Relaxed structures: MgLaSn

One point defect at a time was put into MgLaSn: Sn vacancy; La vacancy; O interstitial. The perfect cell has 30 atoms. Its lattice was held, and the atoms relaxed.

A neutral Sn vacancy in MgLaSn (I4/mmm), 30-atom cell, relaxed in r2SCAN:
{"group": "I4", "cell": {"a": 10.243, "c": 16.579}, "sites": [["La", "2a", 0, 0, 0.4346], ["La", "2a", 0, 0, 0.7634], ["La", "8c", 0.0997, 0.2998, 0.2654], ["La", "8c", 0.1011, 0.3036, 0.9339], ["Mg", "4b", 0, 0.5, 0.1005], ["Mg", "8c", 0.0989, 0.8012, 0.6006], ["Mg", "8c", 0.1011, 0.7987, 0.1017], ["Sn", "2a", 0, 0, 0.2276], ["Sn", "8c", 0.0998, 0.2989, 0.7299], ["Sn", "8c", 0.1022, 0.3014, 0.4694]]}

A neutral Sn vacancy in MgLaSn (I4/mmm), 30-atom cell, relaxed in PBEsol:
{"group": "I4", "cell": {"a": 10.127, "c": 16.337}, "sites": [["La", "2a", 0, 0, 0.4339], ["La", "2a", 0, 0, 0.7655], ["La", "8c", 0.0995, 0.2999, 0.2663], ["La", "8c", 0.1009, 0.302, 0.9329], ["Mg", "4b", 0, 0.5, 0.1003], ["Mg", "8c", 0.0992, 0.8013, 0.6004], ["Mg", "8c", 0.1008, 0.7995, 0.1012], ["Sn", "2a", 0, 0, 0.229], ["Sn", "8c", 0.0998, 0.2989, 0.7306], ["Sn", "8c", 0.1012, 0.3014, 0.4689]]}

A neutral La vacancy in MgLaSn (I4/mmm), 30-atom cell, relaxed in r2SCAN:
{"group": "I4", "cell": {"a": 10.243, "c": 16.579}, "sites": [["La", "2a", 0, 0, 0.4333], ["La", "8c", 0.0989, 0.2944, 0.9326], ["La", "8c", 0.1003, 0.3012, 0.2652], ["Mg", "4b", 0, 0.5, 0.0994], ["Mg", "8c", 0.0987, 0.8034, 0.6039], ["Mg", "8c", 0.1009, 0.7975, 0.1007], ["Sn", "2a", 0, 0, 0.2281], ["Sn", "2a", 0, 0, 0.9779], ["Sn", "8c", 0.0987, 0.2997, 0.4707], ["Sn", "8c", 0.1006, 0.3013, 0.726]]}

A neutral La vacancy in MgLaSn (I4/mmm), 30-atom cell, relaxed in PBEsol:
{"group": "I4", "cell": {"a": 10.127, "c": 16.337}, "sites": [["La", "2a", 0, 0, 0.4319], ["La", "8c", 0.099, 0.2954, 0.9322], ["La", "8c", 0.0993, 0.3009, 0.2662], ["Mg", "4b", 0, 0.5, 0.0996], ["Mg", "8c", 0.0995, 0.8015, 0.6029], ["Mg", "8c", 0.1009, 0.7977, 0.1004], ["Sn", "2a", 0, 0, 0.2286], ["Sn", "2a", 0, 0, 0.9756], ["Sn", "8c", 0.0988, 0.2996, 0.4703], ["Sn", "8c", 0.0999, 0.2993, 0.7277]]}

A neutral O interstitial in MgLaSn (I4/mmm), 30-atom cell, relaxed in r2SCAN:
{"group": "I4/m", "cell": {"a": 10.243, "c": 16.579}, "sites": [["La", "4e", 0, 0, 0.3414], ["La", "16i", 0.1012, 0.2996, 0.1642], ["Mg", "4c", 0, 0.5, 0], ["Mg", "8h", 0.0968, 0.807, 0.5], ["Mg", "8h", 0.0993, 0.7995, 0], ["O", "2b", 0, 0, 0.5], ["Sn", "4e", 0, 0, 0.1305], ["Sn", "16i", 0.1004, 0.3018, 0.3711]]}

A neutral O interstitial in MgLaSn (I4/mmm), 30-atom cell, relaxed in PBEsol:
{"group": "I4/m", "cell": {"a": 10.127, "c": 16.337}, "sites": [["La", "4e", 0, 0, 0.3417], ["La", "16i", 0.1014, 0.2995, 0.1653], ["Mg", "4c", 0, 0.5, 0], ["Mg", "8h", 0.098, 0.8051, 0.5], ["Mg", "8h", 0.0988, 0.7997, 0], ["O", "2b", 0, 0, 0.5], ["Sn", "4e", 0, 0, 0.132], ["Sn", "16i", 0.1004, 0.3023, 0.3701]]}
